Trigonal PbSn2C3 from first principles

This crystal was built from PbSi2C3 (P3m1; itself made from SiC by substitution) by replacing Si by Sn.

We optimised the atoms and lattice with plane-wave PBEsol in VASP, keeping the symmetry. We then ran the hybrid HSE06 (PySCF) on the result. For comparison we relaxed it with the machine-learned potential PET-OMat-S and r2SCAN (VASP).

Computing times, on virtual CPUs of a shared server
Method | k-points | One run
PBEsol (VASP) | 8×8×3 | not given
r2SCAN (VASP) | 8×8×3 | not given
HSE06 (PySCF) | 5×5×2 | 28 min on 1 CPU
PET-OMat-S | n/a | under 1 s on 1 CPU
One run is the wall time to compute the 6-atom cell from scratch, at fixed geometry with those k-points, plus any analysis of its bands, orbitals and charges, which differs between methods.

Spin-orbit coupling is left out of the properties listed below, though the crystal holds Pb. The formation energy's elemental references include diamond-cubic C. A review of the runs doubts the band gap from HSE06 (PySCF), as the pseudopotential, basis or grid may have caused an error.

The crystal is trigonal (P3m1). Its primitive cell in POSCAR format:
PbSn2C3
1.0
3.6116 0 0
-1.8058 3.1278 0
0 0 8.8616
C Sn Pb
3 2 1
Direct
0 0 0.0002
0.6667 0.3333 0.6753
0.3333 0.6667 0.3243
0 0 0.7534
0.3333 0.6667 0.08
0.6667 0.3333 0.4168

Sn has 4 C at 2.16 to 2.20 Å; Pb has 4 C at 2.24 to 2.29 Å.

At 0 K, PBEsol finds no imaginary vibration at the zone centre. In PBEsol it is unstable against its elements.

Band gap (eV): PBEsol gives 0.00, HSE06 gives 1.71, r2SCAN gives 0.11
Formation energy (eV/atom): PBEsol gives 0.996, PET-OMat-S gives 0.983, r2SCAN gives 0.928
Volume per atom (Å³): PBEsol gives 16.68, PET-OMat-S gives 17.24, r2SCAN gives 16.88
Bulk modulus (GPa): PBEsol gives 117, PET-OMat-S gives 106
Shear modulus (GPa): PET-OMat-S gives 76
Debye temperature from elasticity (K): PET-OMat-S gives 400

It has no band gap in PBEsol.